Relaxed structures: AlAs

Films of AlAs with (001) faces were cut to different thicknesses. Each has the bulk's composition, and bare surfaces. The in-plane lattice was held at the bulk's, and all atoms relaxed.

AlAs (Fm-3m), relaxed in r2SCAN+D4 (VASP):
{"group": "Fm-3m", "cell": {"a": 5.236}, "sites": [["Al", "4b", 0, 0, 0.5], ["As", "4a", 0, 0, 0]]}

The (001) surface of AlAs (Fm-3m), 5.2 Å film, relaxed in r2SCAN (our DFT code):
4
Lattice="3.7189 0 0 0 3.7189 0 0 0 15.622" pbc="T T F"
As 1.859 1.859 6.254
Al 0 0 6.856
Al 1.859 1.859 8.766
As 0 0 9.368

The (001) surface of AlAs (Fm-3m), 5.2 Å film, relaxed in PBEsol (our DFT code):
4
Lattice="3.7088 0 0 0 3.7088 0 0 0 15.622" pbc="T T F"
As 1.854 1.854 6.228
Al 0 0 6.874
Al 1.854 1.854 8.748
As 0 0 9.394

The (001) surface of AlAs (Fm-3m), 5.2 Å film, relaxed in r2SCAN+D4 (VASP):
4
Lattice="3.7027 0 0 0 3.7027 0 0 0 15.622" pbc="T T F"
As 1.851 1.851 6.25
Al 0 0 6.859
Al 1.851 1.851 8.763
As 0 0 9.372

The (001) surface of AlAs (Fm-3m), 7.9 Å film, relaxed in r2SCAN (our DFT code):
6
Lattice="3.7189 0 0 0 3.7189 0 0 0 18.2441" pbc="T T F"
As 1.859 1.859 6.393
Al 0 0 6.614
As 0 0 9.122
Al 1.859 1.859 9.122
Al 0 0 11.63
As 1.859 1.859 11.851

The (001) surface of AlAs (Fm-3m), 7.9 Å film, relaxed in PBEsol (our DFT code):
6
Lattice="3.7088 0 0 0 3.7088 0 0 0 18.2441" pbc="T T F"
As 1.854 1.854 6.4
Al 0 0 6.608
As 0 0 9.122
Al 1.854 1.854 9.122
Al 0 0 11.636
As 1.854 1.854 11.844

The (001) surface of AlAs (Fm-3m), 7.9 Å film, relaxed in r2SCAN+D4 (VASP):
6
Lattice="3.7027 0 0 0 3.7027 0 0 0 18.2441" pbc="T T F"
As 1.851 1.851 6.392
Al 0 0 6.62
As 0 0 9.122
Al 1.851 1.851 9.122
Al 0 0 11.624
As 1.851 1.851 11.852

The (001) surface of AlAs (Fm-3m), 10.5 Å film, relaxed in r2SCAN (our DFT code):
8
Lattice="3.7189 0 0 0 3.7189 0 0 0 20.8661" pbc="T T F"
As 1.859 1.859 6.35
Al 0 0 6.724
Al 1.859 1.859 8.929
As 0 0 9.24
As 1.859 1.859 11.626
Al 0 0 11.937
Al 1.859 1.859 14.142
As 0 0 14.516

The (001) surface of AlAs (Fm-3m), 10.5 Å film, relaxed in PBEsol (our DFT code):
8
Lattice="3.7088 0 0 0 3.7088 0 0 0 20.8661" pbc="T T F"
As 1.854 1.854 6.32
Al 0 0 6.74
Al 1.854 1.854 8.896
As 0 0 9.274
As 1.854 1.854 11.592
Al 0 0 11.97
Al 1.854 1.854 14.126
As 0 0 14.546

The (001) surface of AlAs (Fm-3m), 10.5 Å film, relaxed in r2SCAN+D4 (VASP):
8
Lattice="3.7027 0 0 0 3.7027 0 0 0 20.8661" pbc="T T F"
As 1.851 1.851 6.355
Al 0 0 6.738
Al 1.851 1.851 8.934
As 0 0 9.25
As 1.851 1.851 11.616
Al 0 0 11.932
Al 1.851 1.851 14.128
As 0 0 14.511

The (001) surface of AlAs (Fm-3m), 13.1 Å film, relaxed in r2SCAN (our DFT code):
10
Lattice="3.7189 0 0 0 3.7189 0 0 0 23.4881" pbc="T T F"
As 1.859 1.859 6.389
Al 0 0 6.651
Al 1.859 1.859 9
As 0 0 9.192
Al 0 0 11.744
As 1.859 1.859 11.744
As 0 0 14.296
Al 1.859 1.859 14.488
Al 0 0 16.837
As 1.859 1.859 17.1

The (001) surface of AlAs (Fm-3m), 13.1 Å film, relaxed in PBEsol (our DFT code):
10
Lattice="3.7088 0 0 0 3.7088 0 0 0 23.4881" pbc="T T F"
As 1.854 1.854 6.373
Al 0 0 6.66
Al 1.854 1.854 8.987
As 0 0 9.206
Al 0 0 11.744
As 1.854 1.854 11.744
As 0 0 14.282
Al 1.854 1.854 14.501
Al 0 0 16.828
As 1.854 1.854 17.115

The (001) surface of AlAs (Fm-3m), 13.1 Å film, relaxed in r2SCAN+D4 (VASP):
10
Lattice="3.7027 0 0 0 3.7027 0 0 0 23.4881" pbc="T T F"
As 1.851 1.851 6.399
Al 0 0 6.664
Al 1.851 1.851 9.01
As 0 0 9.202
Al 0 0 11.744
As 1.851 1.851 11.744
As 0 0 14.286
Al 1.851 1.851 14.478
Al 0 0 16.824
As 1.851 1.851 17.089
